Relaxed structures: FeNiAs4

Films of FeNiAs4 with (11-20) faces were cut to different thicknesses. Each has the bulk's composition, and bare surfaces. Indices refer to the conventional cell of the ordered crystal (R-3m). On the cubic axes of the simpler crystal in which Fe and Ni aren't told apart, (11-20) is of the type {110}. The in-plane lattice was held at the bulk's, and all atoms relaxed.

The (11-20) surface of FeNiAs4 (R-3m), 4.1 Å film, relaxed in PBEsol (GPAW) (doubtful):
12
Lattice="6.9151 0.0146 0 -2.4272 6.6461 0 0 0 15.0447" pbc="T T F"
As 3.524 2.321 6.355
As 0.964 4.339 6.355
As 5.653 0.917 6.506
As -1.165 5.744 6.506
Ni -1.214 3.323 6.716
Fe 3.458 0.007 7.067
Fe 2.244 3.33 7.977
Ni 0 0 8.329
As 0.049 2.421 8.539
As 4.439 4.24 8.539
As 2.177 1.016 8.69
As 2.311 5.644 8.69

The (11-20) surface of FeNiAs4 (R-3m), 6.1 Å film, relaxed in PBEsol (GPAW) (doubtful):
18
Lattice="6.9151 0.0146 0 -2.4272 6.6461 0 0 0 17.0895" pbc="T T F"
As 5.67 0.902 6.493
As 3.466 2.426 6.508
As 1.022 4.235 6.508
As -1.182 5.759 6.493
Fe 3.458 0.007 6.791
Ni -1.214 3.323 6.757
Ni 0 0 8.545
As 2.319 0.916 8.545
As 0.019 2.449 8.545
Fe 2.244 3.33 8.545
As 4.469 4.212 8.545
As 2.169 5.745 8.545
Fe 3.458 0.007 10.298
Ni -1.214 3.323 10.333
As 5.67 0.902 10.596
As 3.466 2.426 10.581
As 1.022 4.235 10.581
As -1.182 5.759 10.596

The (11-20) surface of FeNiAs4 (R-3m), 8.2 Å film, relaxed in PBEsol (GPAW) (doubtful):
24
Lattice="6.9151 0.0146 0 -2.4272 6.6461 0 0 0 19.1342" pbc="T T F"
As 5.67 0.897 6.484
As 3.45 2.416 6.529
As 1.038 4.245 6.529
As -1.182 5.763 6.484
Fe 3.458 0.007 6.828
Ni -1.214 3.323 6.764
Ni 0 0 8.514
As 2.308 0.875 8.598
As 0.001 2.462 8.567
Fe 2.244 3.33 8.56
As 4.487 4.199 8.567
As 2.18 5.786 8.598
As 3.394 2.463 10.536
As 1.094 4.198 10.536
Fe 3.458 0.007 10.574
As 5.701 0.876 10.567
Ni -1.214 3.323 10.62
As -1.213 5.785 10.567
Fe 2.244 3.33 12.306
Ni 0 0 12.37
As 2.252 0.922 12.606
As 2.236 5.739 12.606
As 0.031 2.44 12.65
As 4.457 4.22 12.65
